Relaxed structures: Ga4PAs3

Biaxial strain was applied to Ga4PAs3 in the (001) plane. Positive strain is tensile. The atoms and the rest of the lattice relaxed, so that the only stress is the imposed one.

Ga4PAs3 (I-42m), -1.5% biaxial strain in the (001) plane, relaxed in PBE (VASP):
{"group": "I-42m", "cell": {"a": 5.6, "c": 11.511}, "sites": [["As", "2b", 0, 0, 0.5], ["As", "4d", 0, 0.5, 0.25], ["Ga", "8i", 0.2432, 0.2432, 0.8773], ["P", "2a", 0, 0, 0]]}

Ga4PAs3 (I-42m), -3% biaxial strain in the (001) plane, relaxed in PBE (VASP):
{"group": "I-42m", "cell": {"a": 5.515, "c": 11.651}, "sites": [["As", "2b", 0, 0, 0.5], ["As", "4d", 0, 0.5, 0.25], ["Ga", "8i", 0.2432, 0.2432, 0.8773], ["P", "2a", 0, 0, 0]]}

Ga4PAs3 (I-42m), -4.5% biaxial strain in the (001) plane, relaxed in PBE (VASP):
{"group": "I-42m", "cell": {"a": 5.43, "c": 11.791}, "sites": [["As", "2b", 0, 0, 0.5], ["As", "4d", 0, 0.5, 0.25], ["Ga", "8i", 0.2431, 0.2431, 0.8773], ["P", "2a", 0, 0, 0]]}

Ga4PAs3 (I-42m), -4.5% biaxial strain in the (001) plane, other dimensions held, relaxed in PBE (VASP):
{"group": "I-42m", "cell": {"a": 5.43, "c": 11.369}, "sites": [["As", "2b", 0, 0, 0.5], ["As", "4d", 0, 0.5, 0.25], ["Ga", "8i", 0.2431, 0.2431, 0.8774], ["P", "2a", 0, 0, 0]]}
